Crystal record: Pd3Ni4 (R3m)

The starting structure is that of Ni (Fm-3m), with 3/7 of the Ni replaced by Pd in one ordered arrangement.

How was it computed?
The geometry is from PBEsol (VASP, 450 eV cutoff) under symmetry constraints.

Computing times, on virtual CPUs of a shared server
Method | k-points | One run
PBEsol (VASP) | 15×15×15 | 4 min on 16 CPUs
One run is the wall time to compute the 7-atom cell from scratch, at fixed geometry with those k-points, plus any analysis of its bands, orbitals and charges, which differs between methods.

The density of states is a broadened average over interpolated bands, and can be 20% or more from the value at the Fermi level itself. The spins were started parallel.

Where are the atoms?
data_Pd3Ni4
_symmetry_space_group_name_H-M 'R3m'
_symmetry_Int_Tables_number 160
_cell_length_a 2.622
_cell_length_b 2.622
_cell_length_c 43.694
_cell_angle_alpha 90
_cell_angle_beta 90
_cell_angle_gamma 120
loop_
_atom_site_label
_atom_site_fract_x
_atom_site_fract_y
_atom_site_fract_z
Ni1 0 0 0.0007
Ni2 0 0 0.2907
Ni3 0 0 0.1408
Ni4 0 0 0.7108
Pd1 0 0 0.5758
Pd2 0 0 0.8554
Pd3 0 0 0.4259

What does the calculation predict?
Formation energy (eV/atom): PBEsol gives 0.077
Spin moment per atom (μB): PBEsol gives 0.50
Volume per atom (Å³): PBEsol gives 12.39
Density of states within 0.4 eV of E_F (states/eV per atom): PBEsol gives 1.50

It has no band gap in PBEsol, and the states at the Fermi level are mainly Ni d and Pd d.

What is known of its stability?
In PBEsol it is unstable against its elements.